IrTe2 (Pnnm)

This crystal was derived from RuTe2 (Pnnm) by replacing Ru by Ir.

Method
VASP relaxed the cell in PBEsol, with PBE PAW potentials (Te, Ir), a 450 eV cutoff, Gaussian smearing of 0.1 eV. A copy was also relaxed with the machine-learned potential PET-OMat-S.

Computing times, on virtual CPUs of a shared server
Method | k-points | One run
PBEsol (VASP) | 7×6×9 | 2.3 min on 1 CPU
SCAN (VASP) | 7×6×9 | 5 min on 2 CPUs
HSEsol (VASP) | 4×3×5 | 7.8 min on 8 CPUs
PET-OMat-S | n/a | under 1 s on 1 CPU
One run is the wall time to compute the 6-atom cell from scratch, at fixed geometry with those k-points, plus any analysis of its bands, orbitals and charges, which differs between methods.

The density of states is a broadened average over interpolated bands, and can be 20% or more from the value at the Fermi level itself.

Properties
Property | PBEsol | PET-OMat-S
Formation energy (eV/atom) | −0.225 | −0.233
Volume per atom (Å³) | 23.85 | 24.73
Bulk modulus (GPa) | n/a | 97
Density of states at E_F (states/eV per atom) | 0.81 | n/a
Shear modulus (GPa) | n/a | 34
Highest phonon at Γ (cm⁻¹) | 196 | 191

It has no band gap in PBEsol, and the states at the Fermi level are mainly Ir d and Te p.

Experiment
A sample of this composition has been made, with a cell that fits P-3m1 (Fang et al., 2013).

Stability
At 0 K, PBEsol finds no imaginary vibration at the zone centre.

Structure
The crystal is orthorhombic, Pnnm (No. 58), with a = 5.457 Å, b = 6.403 Å, c = 4.095 Å. Its sites are Ir 2a (0, 0, 0); Te 4g (0.229, 0.366, 0).